Relaxed structures: As2Se3

In a sheet of As2Se3, a fraction x of the Se atoms was replaced by S. Every composition used one cell of 10 atoms with 6 of these sites, and the atoms and the in-plane lattice relaxed.

A sheet of As2Se3, relaxed in PBE (GPAW):
10
Lattice="4.4963 0.0218 0 -0.0585 12.0794 0 0 0 16.2541" pbc="T T F"
Se 2.363 4.865 6.67
Se 2.337 10.183 6.67
As 3.955 3.174 7.481
As 3.913 11.889 7.481
Se 0.262 7.514 7.674
Se 2.54 1.485 8.58
As 1.694 5.839 8.773
As 1.678 9.202 8.773
Se 0.118 4.132 9.584
Se 0.086 10.894 9.584

A sheet of As2Se2S, relaxed in PBE (GPAW):
10
Lattice="4.4859 -0.0083 0 -0.1436 11.9077 0 0 0 15.9173" pbc="T T F"
Se 2.348 4.81 6.455
S 2.265 10.021 6.692
As 3.944 3.118 7.256
As 3.775 11.64 7.338
Se 0.204 7.415 7.531
Se 2.519 1.457 8.387
As 1.604 5.691 8.579
As 1.629 9.076 8.662
S 0.094 4.071 9.225
Se 0.034 10.768 9.463

A sheet of As4Se3S3, relaxed in PBE (GPAW):
10
Lattice="4.5348 0.022 0 -0.0567 11.7178 0 0 0 15.889" pbc="T T F"
S 2.382 4.686 6.626
S 2.357 9.913 6.626
As 3.922 3.09 7.254
As 3.881 11.523 7.254
Se 0.32 7.289 7.5
S 2.606 1.441 8.2
As 1.731 5.611 8.604
As 1.715 8.981 8.604
Se 0.119 3.935 9.389
Se 0.087 10.641 9.389

A sheet of As4SeS5, relaxed in PBE (GPAW):
10
Lattice="4.514 0.0219 0 -0.056 11.5691 0 0 0 15.8323" pbc="T T F"
S 2.389 4.651 6.621
S 2.364 9.763 6.621
As 3.949 3.071 7.245
As 3.909 11.358 7.245
Se 0.26 7.196 7.517
S 2.65 1.423 8.207
As 1.657 5.498 8.61
As 1.64 8.908 8.61
S 0.126 3.9 9.243
S 0.094 10.492 9.243

A sheet of As2S3, relaxed in PBE (GPAW) (doubtful):
10
Lattice="4.5842 0.0222 0 -0.055 11.3547 0 0 0 15.804" pbc="T T F"
S 2.406 4.619 6.602
S 2.383 9.528 6.602
As 3.986 3.055 7.189
As 3.947 11.107 7.189
S 0.373 7.064 7.665
S 2.693 1.397 8.139
As 1.683 5.419 8.615
As 1.667 8.721 8.615
S 0.118 3.839 9.202
S 0.087 10.285 9.202
